Relaxed structures: Ga2AlB2As5

Films of Ga2AlB2As5 with (11-20) faces were cut to different thicknesses. Each has the bulk's composition, and bare surfaces. Indices refer to the conventional cell of the ordered crystal (R3m). The in-plane lattice was held at the bulk's, and all atoms relaxed.

Ga2AlB2As5 (R3m), relaxed in PBEsol:
{"group": "R3m", "cell": {"a": 3.748, "c": 46.634}, "sites": [["Al", "3a", 0, 0, 0.4001], ["As", "3a", 0, 0, 0.0461], ["As", "3a", 0, 0, 0.2496], ["As", "3a", 0, 0, 0.4524], ["As", "3a", 0, 0, 0.6408], ["As", "3a", 0, 0, 0.8586], ["B", "3a", 0, 0, 0.2053], ["B", "3a", 0, 0, 0.5965], ["Ga", "3a", 0, 0, 0.8063], ["Ga", "3a", 0, 0, 0.9943]]}

The (11-20) surface of Ga2AlB2As5 (R3m), 3.7 Å film, relaxed in r2SCAN:
20
Lattice="15.6989 -0.0091 0 -0.899 6.4584 0 0 0 14.8739" pbc="T T F"
As 13.181 2.81 6.046
As 9.516 6.263 6.088
As 0.398 5.743 6.183
As 6.338 3.796 6.815
As 3.731 1.566 6.877
Ga -0.44 3.639 7.032
Al 12.423 0.756 7.134
B 2.143 6.14 7.144
B 5.636 1.985 7.338
Ga 8.624 4.398 7.38
Ga 9.074 1.169 7.494
B 5.187 5.214 7.536
B 2.593 2.911 7.73
Al 11.974 3.985 7.74
Ga 0.009 0.41 7.842
As 3.281 4.795 7.997
As 6.788 0.567 8.059
As 0.848 2.514 8.691
As 9.965 3.033 8.786
As 12.732 6.039 8.828

The (11-20) surface of Ga2AlB2As5 (R3m), 3.7 Å film, relaxed in PBEsol (doubtful: this method may have relaxed the cell to another structure than the given one):
20
Lattice="15.6945 0.0002 0 -0.895 6.4291 0 0 0 14.8739" pbc="T T F"
As 13.071 3.026 5.961
As 0.359 5.811 6.241
As 9.795 5.93 6.177
As 6.402 3.651 6.838
As 3.76 1.508 6.991
Ga 15.144 3.717 7.002
B 2.121 6.1 7.184
Ga 9.162 0.887 7.447
Al 12.207 1.251 7.438
B 5.679 1.872 7.366
Ga 8.714 4.101 7.427
Al 11.759 4.466 7.435
B 5.232 5.086 7.508
B 2.568 2.886 7.689
Ga 15.591 0.503 7.872
As 3.312 4.722 7.883
As 6.849 0.436 8.036
As 0.806 2.597 8.633
As 10.242 2.716 8.697
As 12.624 6.241 8.913

The (11-20) surface of Ga2AlB2As5 (R3m), 5.6 Å film, relaxed in r2SCAN:
30
Lattice="15.6989 -0.0091 0 -0.899 6.4584 0 0 0 16.7478" pbc="T T F"
As 10.017 0.297 6.051
As 12.976 3.073 6.082
As 0.526 5.682 6.232
As 6.104 3.888 6.55
Al 12.304 0.826 6.665
Ga -0.441 3.54 6.694
Ga 8.454 4.544 6.741
As 3.859 1.454 7.096
B 5.842 2.05 7.452
B 2.107 6.003 7.493
As 6.938 0.566 8.374
Ga 9.361 0.955 8.374
As 0.797 2.28 8.374
B 2.781 2.738 8.374
As 9.798 3.359 8.374
Al 12.238 3.717 8.374
As 3.437 4.67 8.374
B 5.533 4.929 8.374
As 12.644 6.124 8.374
Ga -0.57 6.319 8.374
B 5.842 2.05 9.296
B 2.107 6.003 9.255
As 3.859 1.454 9.652
Ga 8.454 4.544 10.007
Al 12.304 0.826 10.083
Ga -0.441 3.54 10.054
As 6.104 3.888 10.198
As 0.526 5.682 10.516
As 10.017 0.297 10.697
As 12.976 3.073 10.666

The (11-20) surface of Ga2AlB2As5 (R3m), 7.5 Å film, relaxed in r2SCAN:
40
Lattice="15.6989 -0.0091 0 -0.899 6.4584 0 0 0 18.6217" pbc="T T F"
As 9.975 0.271 5.979
As 13.076 3 5.957
As 0.584 5.69 6.104
Al 12.272 0.824 6.661
Ga -0.346 3.525 6.68
As 6.032 3.986 6.731
As 3.731 1.562 6.783
Ga 8.401 4.603 6.884
B 2.311 6.017 7.128
B 5.636 2.015 7.292
Ga -0.591 6.448 8.147
Ga 9.179 1.044 8.188
Al 12.233 3.725 8.151
As 12.681 6.099 8.316
As 6.706 0.756 8.439
As 0.823 2.323 8.406
As 9.803 3.369 8.385
B 2.866 2.624 8.451
As 3.272 4.794 8.459
B 5.355 5.063 8.465
As 10.252 0.14 10.237
As 3.721 1.565 10.163
B 5.804 1.834 10.157
As 6.257 3.985 10.183
As 0.373 5.552 10.216
B 2.417 5.853 10.171
As 13.131 2.87 10.306
Ga 8.73 4.273 10.434
Al 12.683 0.496 10.471
Ga -0.141 3.219 10.475
B 5.186 5.244 11.33
B 2.76 2.788 11.494
Ga 8.851 1.373 11.738
As 3.282 4.791 11.839
Ga 0.104 0.295 11.942
As 6.482 0.757 11.89
Al 11.823 4.053 11.961
As 1.033 2.461 12.518
As 9.526 3.5 12.643
As 12.627 6.229 12.665

The (11-20) surface of Ga2AlB2As5 (R3m), 7.5 Å film, relaxed in PBEsol:
40
Lattice="15.6945 0.0002 0 -0.895 6.4291 0 0 0 18.6217" pbc="T T F"
As 13.074 3.007 5.93
As 9.958 0.274 5.963
As 0.608 5.687 6.091
Al 12.248 0.846 6.689
Ga -0.35 3.532 6.689
As 3.73 1.555 6.823
As 6.023 3.963 6.775
Ga 8.399 4.589 6.921
B 2.311 5.99 7.154
B 5.632 2.003 7.34
Al 12.252 3.704 8.139
Ga -0.58 6.421 8.132
Ga 9.181 1.017 8.187
As 12.689 6.082 8.323
As 0.824 2.327 8.416
As 9.821 3.339 8.397
As 6.708 0.732 8.45
B 2.86 2.627 8.467
As 3.272 4.769 8.47
B 5.348 5.043 8.497
B 5.796 1.829 10.125
As 10.269 0.125 10.224
As 3.719 1.554 10.152
As 6.261 3.946 10.171
As 0.376 5.541 10.206
B 2.412 5.841 10.154
As 13.136 2.867 10.299
Ga 8.733 4.232 10.435
Al 12.7 0.49 10.483
Ga -0.133 3.207 10.49
B 5.185 5.217 11.282
B 2.758 2.776 11.468
Ga 8.847 1.375 11.701
As 6.47 0.749 11.847
As 3.282 4.769 11.798
Ga 0.097 0.318 11.932
Al 11.801 4.06 11.933
As 1.055 2.473 12.531
As 9.51 3.488 12.658
As 12.626 6.221 12.692
